Computed properties of LiRu3Si2 (P6/mmm)

LiRu3Si2 was built from LaRu3Si2 (P6/mmm) by replacing La by Li.

Method
Structure relaxed by PBEsol in the program VASP. Also run on that structure: r2SCAN (VASP). Relaxed separately: the machine-learned potential PET-OMat-S.

Computing times, on virtual CPUs of a shared server
Method | k-points | One run
PBEsol (VASP) | 8×8×10 | 5.5 min on 1 CPU
r2SCAN (VASP) | 8×8×10 | 6.2 min on 1 CPU
PET-OMat-S | n/a | under 1 s on 1 CPU
One run is the wall time to compute the 6-atom cell from scratch, at fixed geometry with those k-points, plus any analysis of its bands, orbitals and charges, which differs between methods.

A machine-learned potential finds that this structure, once disturbed, distorts and gains at least 84 meV per atom. The density of states is a broadened average over interpolated bands, and can be 20% or more from the value at the Fermi level itself. The spins were started parallel, and another order may lie lower.

Properties
Property | Method and value
Formation energy (eV/atom) | PBEsol gives −0.058, PET-OMat-S gives −0.105
Spin moment per atom (μB) | PBEsol gives 0.17, r2SCAN gives 0.40
Volume per atom (Å³) | PBEsol gives 15.34, PET-OMat-S gives 15.74
Bulk modulus (GPa) | PET-OMat-S gives 155
Density of states at E_F (states/eV per atom) | PBEsol gives 1.06, r2SCAN gives 0.70

It has no band gap in PBEsol, and the states at the Fermi level are mainly Ru d.

Stability
At 0 K, PET-OMat-S finds it unstable, with imaginary vibration at the zone centre (down to 113i cm⁻¹).

Structure
The crystal is hexagonal (P6/mmm). Its primitive cell in POSCAR format:
LiRu3Si2
1.0
5.3632 0 0
-2.6816 4.6447 0
0 0 3.6958
Si Ru Li
2 3 1
Direct
0.3333 0.6667 0
0.6667 0.3333 0
0 0.5 0.5
0.5 0.5 0.5
0.5 0 0.5
0 0 0